Relaxed structures: K2HfTaO6

In K2HfTaO6, every K atom was replaced by Na or Ba. Each began in the structure of K2HfTaO6, and the atoms and the lattice relaxed within its symmetry.

K2HfTaO6 (P4/mmm), relaxed in LDA (Quantum ESPRESSO):
{"group": "P4/mmm", "cell": {"a": 5.694, "c": 4.025}, "sites": [["Hf", "1b", 0, 0, 0.5], ["K", "2f", 0, 0.5, 0], ["O", "1a", 0, 0, 0], ["O", "1c", 0.5, 0.5, 0], ["O", "4k", 0.2565, 0.2565, 0.5], ["Ta", "1d", 0.5, 0.5, 0.5]]}

K2HfTaO6 (P4/mmm), relaxed in r2SCAN (VASP):
{"group": "P4/mmm", "cell": {"a": 5.752, "c": 4.066}, "sites": [["Hf", "1b", 0, 0, 0.5], ["K", "2f", 0, 0.5, 0], ["O", "1a", 0, 0, 0], ["O", "1c", 0.5, 0.5, 0], ["O", "4k", 0.2567, 0.2567, 0.5], ["Ta", "1d", 0.5, 0.5, 0.5]]}

K2HfTaO6 (P4/mmm), relaxed in MS-PBEl (VASP):
{"group": "P4/mmm", "cell": {"a": 5.789, "c": 4.091}, "sites": [["Hf", "1b", 0, 0, 0.5], ["K", "2f", 0, 0.5, 0], ["O", "1a", 0, 0, 0], ["O", "1c", 0.5, 0.5, 0], ["O", "4k", 0.2572, 0.2572, 0.5], ["Ta", "1d", 0.5, 0.5, 0.5]]}

K2HfTaO6 (P4/mmm), relaxed in vdW-DF-C09 (SIESTA):
{"group": "P4/mmm", "cell": {"a": 5.747, "c": 4.062}, "sites": [["Hf", "1b", 0, 0, 0.5], ["K", "2f", 0, 0.5, 0], ["O", "1a", 0, 0, 0], ["O", "1c", 0.5, 0.5, 0], ["O", "4k", 0.257, 0.257, 0.5], ["Ta", "1d", 0.5, 0.5, 0.5]]}

Na2HfTaO6 (P4/mmm), unstable to distortion according to a learned potential, relaxed in r2SCAN (VASP):
{"group": "P4/mmm", "cell": {"a": 5.685, "c": 4.021}, "sites": [["Hf", "1b", 0, 0, 0.5], ["Na", "2f", 0, 0.5, 0], ["O", "1a", 0, 0, 0], ["O", "1c", 0.5, 0.5, 0], ["O", "4k", 0.2561, 0.2561, 0.5], ["Ta", "1d", 0.5, 0.5, 0.5]]}

Ba2HfTaO6 (P4/mmm), relaxed in PBEsol (VASP):
{"group": "P4/mmm", "cell": {"a": 5.811, "c": 4.11}, "sites": [["Ba", "2f", 0, 0.5, 0], ["Hf", "1b", 0, 0, 0.5], ["O", "1a", 0, 0, 0], ["O", "1c", 0.5, 0.5, 0], ["O", "4k", 0.2539, 0.2539, 0.5], ["Ta", "1d", 0.5, 0.5, 0.5]]}

Ba2HfTaO6 (P4/mmm), relaxed in LDA (Quantum ESPRESSO):
{"group": "P4/mmm", "cell": {"a": 5.775, "c": 4.085}, "sites": [["Ba", "2f", 0, 0.5, 0], ["Hf", "1b", 0, 0, 0.5], ["O", "1a", 0, 0, 0], ["O", "1c", 0.5, 0.5, 0], ["O", "4k", 0.2541, 0.2541, 0.5], ["Ta", "1d", 0.5, 0.5, 0.5]]}

Ba2HfTaO6 (P4/mmm), relaxed in MS-PBEl (VASP):
{"group": "P4/mmm", "cell": {"a": 5.862, "c": 4.146}, "sites": [["Ba", "2f", 0, 0.5, 0], ["Hf", "1b", 0, 0, 0.5], ["O", "1a", 0, 0, 0], ["O", "1c", 0.5, 0.5, 0], ["O", "4k", 0.2539, 0.2539, 0.5], ["Ta", "1d", 0.5, 0.5, 0.5]]}

Ba2HfTaO6 (P4/mmm), relaxed in vdW-DF-C09 (SIESTA):
{"group": "P4/mmm", "cell": {"a": 5.829, "c": 4.122}, "sites": [["Ba", "2f", 0, 0.5, 0], ["Hf", "1b", 0, 0, 0.5], ["O", "1a", 0, 0, 0], ["O", "1c", 0.5, 0.5, 0], ["O", "4k", 0.2543, 0.2543, 0.5], ["Ta", "1d", 0.5, 0.5, 0.5]]}
